Relaxed structures: MnPd

Shear strain was applied to MnPd between [100] and [001]. The strain is the decrease of the right angle between them, in hundredths of a radian. Only the atoms relaxed in the strained cells.

MnPd (P4/mmm), +1.5% shear strain between [100] and [001], spin-polarized, relaxed in PBE (Quantum ESPRESSO):
{"group": "P2/m", "cell": {"a": 2.848, "b": 2.848, "c": 3.655, "beta": 90.86}, "sites": [["Mn", "1a", 0, 0, 0], ["Pd", "1h", 0.5, 0.5, 0.5]]}

MnPd (P4/mmm), +1.5% shear strain between [100] and [001], spin-polarized, relaxed in PBEsol (SIESTA):
{"group": "P2/m", "cell": {"a": 2.786, "b": 2.786, "c": 3.598, "beta": 90.86}, "sites": [["Mn", "1a", 0, 0, 0], ["Pd", "1h", 0.5, 0.5, 0.5]]}

MnPd (P4/mmm), +3% shear strain between [100] and [001], spin-polarized, relaxed in PBE (Quantum ESPRESSO):
{"group": "P2/m", "cell": {"a": 2.848, "b": 2.848, "c": 3.655, "beta": 91.72}, "sites": [["Mn", "1a", 0, 0, 0], ["Pd", "1h", 0.5, 0.5, 0.5]]}

MnPd (P4/mmm), +3% shear strain between [100] and [001], spin-polarized, relaxed in PBEsol (SIESTA):
{"group": "P2/m", "cell": {"a": 2.786, "b": 2.786, "c": 3.599, "beta": 91.72}, "sites": [["Mn", "1a", 0, 0, 0], ["Pd", "1h", 0.5, 0.5, 0.5]]}

MnPd (P4/mmm), +4.5% shear strain between [100] and [001], spin-polarized, relaxed in PBE (Quantum ESPRESSO):
{"group": "P2/m", "cell": {"a": 2.849, "b": 2.848, "c": 3.656, "beta": 92.58}, "sites": [["Mn", "1a", 0, 0, 0], ["Pd", "1h", 0.5, 0.5, 0.5]]}

MnPd (P4/mmm), +4.5% shear strain between [100] and [001], spin-polarized, relaxed in PBEsol (SIESTA):
{"group": "P2/m", "cell": {"a": 2.787, "b": 2.786, "c": 3.599, "beta": 92.58}, "sites": [["Mn", "1a", 0, 0, 0], ["Pd", "1h", 0.5, 0.5, 0.5]]}
